LiAgNb2Te6 (C2/m)

LiAgNb2Te6 was built from LiAgTa2Te6 (C2/m; itself made from AgTaS3 by substitution) by replacing Ta by Nb.

How was it computed?
Structure relaxed by PBEsol in a DFT program. Also run on that structure: r2SCAN+SOC. Relaxed separately: the machine-learned potential PET-OMat-S.

Computing times, on virtual CPUs of a shared Intel Xeon (Granite Rapids) server
Method | k-points | One run
PBEsol | 8×8×4 | 2.9 min on 2 CPUs
r2SCAN+SOC | 8×8×4 | 9.1 min on 6 CPUs
PET-OMat-S | n/a | under 1 s on 1 CPU
One run is the wall time to compute the 10-atom cell from scratch, at fixed geometry with those k-points, plus any analysis of its bands, orbitals and charges, which differs between methods.

The density of states is a broadened average over interpolated bands, and can be 20% or more from the value at the Fermi level itself.

Where are the atoms?
{"space_group": "C2/m (No. 12)", "abc_angstrom": [15.286, 3.636, 8.847], "angles": [90, 90.78, 90], "sites": [["Li", "2a", 0, 0, 0], ["Ag", "2c", 0, 0, 0.5], ["Te", "4i", 0.3347, 0, 0.5634], ["Te", "4i", 0.6632, 0, 0.0623], ["Te", "4i", 0.0964, 0, 0.7521], ["Nb", "4i", 0.2628, 0, 0.25]]}

What is known of its stability?
At 0 K, PET-OMat-S finds it unstable, with imaginary vibration at the zone centre (down to 33i cm⁻¹).

What does the calculation predict?
Property | Method and value
Formation energy (eV/atom) | PBEsol gives −0.436, PET-OMat-S gives −0.406
Volume per atom (Å³) | PBEsol gives 24.59, PET-OMat-S gives 26.30
Bulk modulus (GPa) | PET-OMat-S gives 45
Density of states within 0.4 eV of E_F (states/eV per atom) | PBEsol gives 0.28, r2SCAN+SOC gives 0.23

It has no band gap in PBEsol, and the states at the Fermi level are mainly Nb d and Te p.